Relaxed structures: W2SSe3

The S and Se atoms of W2SSe3 were arranged in different patterns on the sites that they share. All patterns used one cell of 12 atoms with 8 of these sites, and the atoms and the lattice relaxed.

W2SSe3 (P-6m2), P-6m2 order with 20% unlike pairs, relaxed in PBE+D3(BJ) (VASP):
{"group": "P-6m2", "cell": {"a": 3.247, "c": 25.26}, "sites": [["S", "2g", 0, 0, 0.1846], ["Se", "2g", 0, 0, 0.3128], ["Se", "2i", "2/3", "1/3", 0.0673], ["Se", "2i", "2/3", "1/3", 0.4327], ["W", "1a", 0, 0, 0], ["W", "1b", 0, 0, 0.5], ["W", "2i", "2/3", "1/3", 0.2452]]}

W2SSe3 (P-6m2), P-6m2 order with 15% unlike pairs, relaxed in PBE+D3(BJ) (VASP):
{"group": "P-6m2", "cell": {"a": 3.247, "c": 25.265}, "sites": [["S", "2g", 0, 0, 0.0611], ["Se", "2g", 0, 0, 0.4327], ["Se", "2i", "2/3", "1/3", 0.1786], ["Se", "2i", "2/3", "1/3", 0.3132], ["W", "1e", "2/3", "1/3", 0], ["W", "1f", "2/3", "1/3", 0.5], ["W", "2g", 0, 0, 0.2459]]}
